Relaxed structures: TaB2

In TaB2, one B atom in 16 was replaced by O, P or Se. All runs used one cell of 24 atoms, in which the atoms and the lattice relaxed.

O substituting for B in TaB2 (P6/mmm), 1 in 16, relaxed in r2SCAN:
24
Lattice="6.285 0 0 -3.1425 5.3501 0.08 0 0.0982 6.6958" pbc="T T T"
Ta -0.003 0.008 0.022
B 1.668 0.785 1.516
B 4.611 0.785 1.516
B -0.003 3.417 1.634
B 3.14 1.761 1.655
B 3.14 3.547 1.687
B -1.528 4.399 1.682
B 1.522 4.399 1.682
O -0.003 2.263 2.511
Ta -0.003 0.054 3.22
Ta -0.003 5.384 3.353
Ta 1.699 2.808 3.526
Ta 4.58 2.808 3.526
B 1.551 0.966 4.985
B 4.729 0.966 4.985
B 3.14 1.85 5.041
B -0.003 3.646 5.034
B -0.003 1.864 5.101
B 3.14 3.704 5.134
B -1.584 4.566 5.064
B 1.578 4.566 5.064
Ta 1.603 2.747 6.651
Ta 4.676 2.747 6.651
Ta -0.003 5.402 6.69

O substituting for B in TaB2 (P6/mmm), 1 in 16, relaxed in PBEsol:
24
Lattice="6.2826 0 0 -3.1413 5.3317 0.0637 0 0.0784 6.6371" pbc="T T T"
Ta -0.003 0.009 0.016
B 1.663 0.794 1.518
B 4.614 0.794 1.518
B 3.139 1.758 1.636
B -0.003 3.416 1.611
B 3.139 3.54 1.662
B -1.533 4.387 1.659
B 1.527 4.387 1.659
O -0.003 2.234 2.465
Ta -0.003 0.053 3.211
Ta -0.003 5.348 3.312
Ta 1.7 2.77 3.462
Ta 4.577 2.77 3.462
B 1.554 0.945 4.945
B 4.723 0.945 4.945
B -0.003 1.839 5.042
B 3.139 1.826 4.99
B -0.003 3.613 4.977
B -1.581 4.528 5.004
B 1.575 4.528 5.004
B 3.139 3.667 5.07
Ta 1.602 2.721 6.59
Ta 4.675 2.721 6.59
Ta -0.003 5.369 6.627

O substituting for B in TaB2 (P6/mmm), 1 in 16, relaxed in HSE06:
24
Lattice="6.2813 0 0 -3.1406 5.3377 0.074 0 0.0908 6.6737" pbc="T T T"
Ta -0.003 0.009 0.019
B 1.664 0.788 1.516
B 4.612 0.788 1.516
B 3.138 1.759 1.65
B -0.003 3.395 1.623
B 3.138 3.541 1.678
B -1.526 4.389 1.673
B 1.52 4.389 1.673
O -0.003 2.251 2.502
Ta -0.003 0.059 3.214
Ta -0.003 5.363 3.333
Ta 1.698 2.79 3.503
Ta 4.578 2.79 3.503
B 1.552 0.958 4.97
B 4.724 0.958 4.97
B 3.138 1.842 5.02
B -0.003 3.631 5.013
B -1.582 4.549 5.042
B 1.576 4.549 5.042
B -0.003 1.853 5.079
B 3.138 3.688 5.107
Ta 1.601 2.735 6.627
Ta 4.675 2.735 6.627
Ta -0.003 5.388 6.674

P substituting for B in TaB2 (P6/mmm), 1 in 16, relaxed in r2SCAN:
{"group": "P-6m2", "cell": {"a": 6.243, "c": 6.732}, "sites": [["B", "1b", 0, 0, 0.5], ["B", "1e", "2/3", "1/3", 0], ["B", "1f", "2/3", "1/3", 0.5], ["B", "3j", 0.1767, 0.3534, 0], ["B", "3j", 0.5006, 0.0012, 0], ["B", "3k", 0.0008, 0.5004, 0.5], ["B", "3k", 0.1663, 0.3326, 0.5], ["P", "1a", 0, 0, 0], ["Ta", "2h", "1/3", "2/3", 0.2639], ["Ta", "6n", 0.3398, 0.1699, 0.2665]]}

P substituting for B in TaB2 (P6/mmm), 1 in 16, relaxed in PBEsol:
{"group": "P-6m2", "cell": {"a": 6.233, "c": 6.669}, "sites": [["B", "1b", 0, 0, 0.5], ["B", "1e", "2/3", "1/3", 0], ["B", "1f", "2/3", "1/3", 0.5], ["B", "3j", 0.177, 0.354, 0], ["B", "3j", 0.5007, 0.0013, 0], ["B", "3k", 0.0008, 0.5004, 0.5], ["B", "3k", 0.1662, 0.3324, 0.5], ["P", "1a", 0, 0, 0], ["Ta", "2h", "1/3", "2/3", 0.2594], ["Ta", "6n", 0.3405, 0.1702, 0.2612]]}

P substituting for B in TaB2 (P6/mmm), 1 in 16, relaxed in HSE06:
{"group": "P-6m2", "cell": {"a": 6.234, "c": 6.707}, "sites": [["B", "1b", 0, 0, 0.5], ["B", "1e", "2/3", "1/3", 0], ["B", "1f", "2/3", "1/3", 0.5], ["B", "3j", 0.1767, 0.3533, 0], ["B", "3j", 0.5006, 0.0012, 0], ["B", "3k", 0.0008, 0.5004, 0.5], ["B", "3k", 0.1662, 0.3324, 0.5], ["P", "1a", 0, 0, 0], ["Ta", "2h", "1/3", "2/3", 0.2629], ["Ta", "6n", 0.3398, 0.1699, 0.2647]]}

Se substituting for B in TaB2 (P6/mmm), 1 in 16, relaxed in r2SCAN:
{"group": "P-6m2", "cell": {"a": 6.297, "c": 6.869}, "sites": [["B", "1b", 0, 0, 0.5], ["B", "1e", "2/3", "1/3", 0], ["B", "1f", "2/3", "1/3", 0.5], ["B", "3j", 0.1911, 0.3822, 0], ["B", "3j", 0.5019, 0.0038, 0], ["B", "3k", 0.0022, 0.5011, 0.5], ["B", "3k", 0.1672, 0.3344, 0.5], ["Se", "1a", 0, 0, 0], ["Ta", "2h", "1/3", "2/3", 0.2704], ["Ta", "6n", 0.3461, 0.173, 0.2792]]}

Se substituting for B in TaB2 (P6/mmm), 1 in 16, relaxed in PBEsol:
{"group": "P-6m2", "cell": {"a": 6.29, "c": 6.777}, "sites": [["B", "1b", 0, 0, 0.5], ["B", "1e", "2/3", "1/3", 0], ["B", "1f", "2/3", "1/3", 0.5], ["B", "3j", 0.191, 0.382, 0], ["B", "3j", 0.5022, 0.0043, 0], ["B", "3k", 0.0018, 0.5009, 0.5], ["B", "3k", 0.167, 0.334, 0.5], ["Se", "1a", 0, 0, 0], ["Ta", "2h", "1/3", "2/3", 0.2681], ["Ta", "6n", 0.3469, 0.1734, 0.2738]]}

Se substituting for B in TaB2 (P6/mmm), 1 in 16, relaxed in HSE06:
{"group": "P-6m2", "cell": {"a": 6.283, "c": 6.846}, "sites": [["B", "1b", 0, 0, 0.5], ["B", "1e", "2/3", "1/3", 0], ["B", "1f", "2/3", "1/3", 0.5], ["B", "3j", 0.1901, 0.3802, 0], ["B", "3j", 0.5021, 0.0041, 0], ["B", "3k", 0.0021, 0.501, 0.5], ["B", "3k", 0.1673, 0.3346, 0.5], ["Se", "1a", 0, 0, 0], ["Ta", "2h", "1/3", "2/3", 0.269], ["Ta", "6n", 0.3457, 0.1729, 0.2783]]}
